Relaxed structures: Ge3Se4

In Ge3Se4, every Ge atom was replaced by Si or Pb. Each began in the structure of Ge3Se4, and the atoms and the lattice relaxed within its symmetry.

Si3Se4 (C2/m), relaxed in r2SCAN (VASP):
{"group": "C2/m", "cell": {"a": 14.256, "b": 3.623, "c": 6.39, "beta": 116.37}, "sites": [["Se", "4i", 0.1234, 0.5, 0.9647], ["Se", "4i", 0.131, 0, 0.4598], ["Si", "2a", 0, 0, 0], ["Si", "4i", 0.2425, 0.5, 0.724]]}

Si3Se4 (C2/m), relaxed in PBEsol (VASP):
{"group": "C2/m", "cell": {"a": 14.162, "b": 3.582, "c": 6.302, "beta": 116.35}, "sites": [["Se", "4i", 0.1251, 0.5, 0.9622], ["Se", "4i", 0.1299, 0, 0.4603], ["Si", "2a", 0, 0, 0], ["Si", "4i", 0.2448, 0.5, 0.7283]]}

Pb3Se4 (C2/m), relaxed in PBEsol (VASP):
{"group": "C2/m", "cell": {"a": 15.337, "b": 4.139, "c": 7.151, "beta": 114.79}, "sites": [["Pb", "2a", 0, 0, 0], ["Pb", "4i", 0.2321, 0.5, 0.7121], ["Se", "4i", 0.1161, 0, 0.4493], ["Se", "4i", 0.135, 0.5, 0.9881]]}

Si3Se4 (C2/m), held on the lattice of Ge3Se4, relaxed in r2SCAN (VASP):
{"group": "C2/m", "cell": {"a": 14.49, "b": 3.755, "c": 6.595, "beta": 116.32}, "sites": [["Se", "4i", 0.1199, 0.5, 0.9787], ["Se", "4i", 0.1343, 0, 0.4654], ["Si", "2a", 0, 0, 0], ["Si", "4i", 0.2477, 0.5, 0.7175]]}

Si3Se4 (C2/m), held on the lattice of Ge3Se4, relaxed in PBEsol (VASP):
{"group": "C2/m", "cell": {"a": 14.416, "b": 3.711, "c": 6.525, "beta": 116.29}, "sites": [["Se", "4i", 0.1268, 0.5, 0.9767], ["Se", "4i", 0.1331, 0, 0.4612], ["Si", "2a", 0, 0, 0], ["Si", "4i", 0.246, 0.5, 0.723]]}
